Relaxed structures: Bi2Se2Te

In Bi2Se2Te, one Bi atom in 14 was replaced by Ca, Sc or Re. All runs used one cell of 35 atoms, in which the atoms and the lattice relaxed.

Ca substituting for Bi in Bi2Se2Te (R-3m), 1 in 14, relaxed in r2SCAN+rVV10:
{"group": "R3", "cell": {"a": 11.191, "c": 29.758}, "sites": [["Bi", "3a", 0, 0, 0.7374], ["Bi", "9b", 0.0455, 0.2393, 0.2147], ["Bi", "9b", 0.0475, 0.2389, 0.4048], ["Bi", "9b", 0.1415, 0.7119, 0.7392], ["Bi", "9b", 0.145, 0.718, 0.5481], ["Ca", "3a", 0, 0, 0.5472], ["Se", "3a", 0, 0, 0.354], ["Se", "3a", 0, 0, 0.9316], ["Se", "9b", 0.0482, 0.245, 0.5972], ["Se", "9b", 0.049, 0.2376, 0.0216], ["Se", "9b", 0.1402, 0.7112, 0.9316], ["Se", "9b", 0.1442, 0.7155, 0.3538], ["Te", "3a", 0, 0, 0.141], ["Te", "9b", 0.0456, 0.2369, 0.809], ["Te", "9b", 0.144, 0.7145, 0.1429]]}

Ca substituting for Bi in Bi2Se2Te (R-3m), 1 in 14, relaxed in rVV10:
{"group": "R3", "cell": {"a": 11.419, "c": 29.622}, "sites": [["Bi", "3a", 0, 0, 0.1645], ["Bi", "9b", 0.0468, 0.2402, 0.6448], ["Bi", "9b", 0.0474, 0.2393, 0.8317], ["Bi", "9b", 0.1413, 0.7115, 0.1663], ["Bi", "9b", 0.1446, 0.7182, 0.9783], ["Ca", "3a", 0, 0, 0.9767], ["Se", "3a", 0, 0, 0.363], ["Se", "3a", 0, 0, 0.7799], ["Se", "9b", 0.0476, 0.2413, 0.0281], ["Se", "9b", 0.0488, 0.2372, 0.4475], ["Se", "9b", 0.1409, 0.7122, 0.3629], ["Se", "9b", 0.1439, 0.7151, 0.7797], ["Te", "3a", 0, 0, 0.57], ["Te", "9b", 0.0457, 0.2371, 0.2377], ["Te", "9b", 0.1445, 0.7141, 0.5716]]}

Sc substituting for Bi in Bi2Se2Te (R-3m), 1 in 14, relaxed in r2SCAN+rVV10:
{"group": "R3", "cell": {"a": 11.164, "c": 29.775}, "sites": [["Bi", "3a", 0, 0, 0.2609], ["Bi", "9b", 0.0469, 0.8086, 0.9273], ["Bi", "9b", 0.0489, 0.8084, 0.1187], ["Bi", "9b", 0.1423, 0.4273, 0.2617], ["Bi", "9b", 0.1432, 0.4251, 0.4523], ["Sc", "3a", 0, 0, 0.4572], ["Se", "3a", 0, 0, 0.0686], ["Se", "3a", 0, 0, 0.6455], ["Se", "9b", 0.0484, 0.8092, 0.3117], ["Se", "9b", 0.0491, 0.8102, 0.7351], ["Se", "9b", 0.1405, 0.43, 0.6447], ["Se", "9b", 0.1577, 0.4472, 0.0739], ["Te", "3a", 0, 0, 0.8566], ["Te", "9b", 0.0456, 0.8156, 0.5215], ["Te", "9b", 0.1434, 0.4281, 0.857]]}

Sc substituting for Bi in Bi2Se2Te (R-3m), 1 in 14, relaxed in rVV10:
{"group": "R3", "cell": {"a": 11.395, "c": 29.533}, "sites": [["Bi", "3a", 0, 0, 0.1197], ["Bi", "9b", 0.0462, 0.808, 0.786], ["Bi", "9b", 0.0488, 0.8081, 0.9743], ["Bi", "9b", 0.142, 0.4271, 0.1207], ["Bi", "9b", 0.1435, 0.4247, 0.3078], ["Sc", "3a", 0, 0, 0.3125], ["Se", "3a", 0, 0, 0.5059], ["Se", "3a", 0, 0, 0.9227], ["Se", "9b", 0.0479, 0.8088, 0.1719], ["Se", "9b", 0.0497, 0.8106, 0.5891], ["Se", "9b", 0.1407, 0.4305, 0.5049], ["Se", "9b", 0.1593, 0.449, 0.9284], ["Te", "3a", 0, 0, 0.7134], ["Te", "9b", 0.0452, 0.8169, 0.3784], ["Te", "9b", 0.1436, 0.428, 0.714]]}

Re substituting for Bi in Bi2Se2Te (R-3m), 1 in 14, spin-polarized, relaxed in r2SCAN+rVV10:
{"group": "R3", "cell": {"a": 11.149, "c": 29.485}, "sites": [["Bi", "3a", 0, 0, 0.739], ["Bi", "9b", 0.0504, 0.2402, 0.4052], ["Bi", "9b", 0.0523, 0.2405, 0.2155], ["Bi", "9b", 0.1415, 0.7146, 0.549], ["Bi", "9b", 0.1435, 0.7149, 0.7386], ["Re", "3a", 0, 0, 0.539], ["Se", "3a", 0, 0, 0.3544], ["Se", "3a", 0, 0, 0.9336], ["Se", "9b", 0.0394, 0.2003, 0.5885], ["Se", "9b", 0.0398, 0.2353, 0.021], ["Se", "9b", 0.1417, 0.7129, 0.3541], ["Se", "9b", 0.1437, 0.7178, 0.9334], ["Te", "3a", 0, 0, 0.1438], ["Te", "9b", 0.0511, 0.2402, 0.81], ["Te", "9b", 0.1566, 0.7103, 0.1482]]}

Re substituting for Bi in Bi2Se2Te (R-3m), 1 in 14, spin-polarized, relaxed in rVV10:
{"group": "R3", "cell": {"a": 11.414, "c": 29.154}, "sites": [["Bi", "3a", 0, 0, 0.8344], ["Bi", "9b", 0.0469, 0.8076, 0.6875], ["Bi", "9b", 0.0485, 0.81, 0.5013], ["Bi", "9b", 0.1432, 0.4265, 0.8348], ["Bi", "9b", 0.1454, 0.4262, 0.0211], ["Re", "3a", 0, 0, 0.0299], ["Se", "3a", 0, 0, 0.22], ["Se", "3a", 0, 0, 0.6351], ["Se", "9b", 0.0456, 0.8081, 0.8871], ["Se", "9b", 0.0518, 0.8112, 0.3019], ["Se", "9b", 0.1379, 0.4312, 0.2202], ["Se", "9b", 0.1737, 0.4678, 0.6467], ["Te", "3a", 0, 0, 0.427], ["Te", "9b", 0.0431, 0.8248, 0.0895], ["Te", "9b", 0.1449, 0.4264, 0.4278]]}
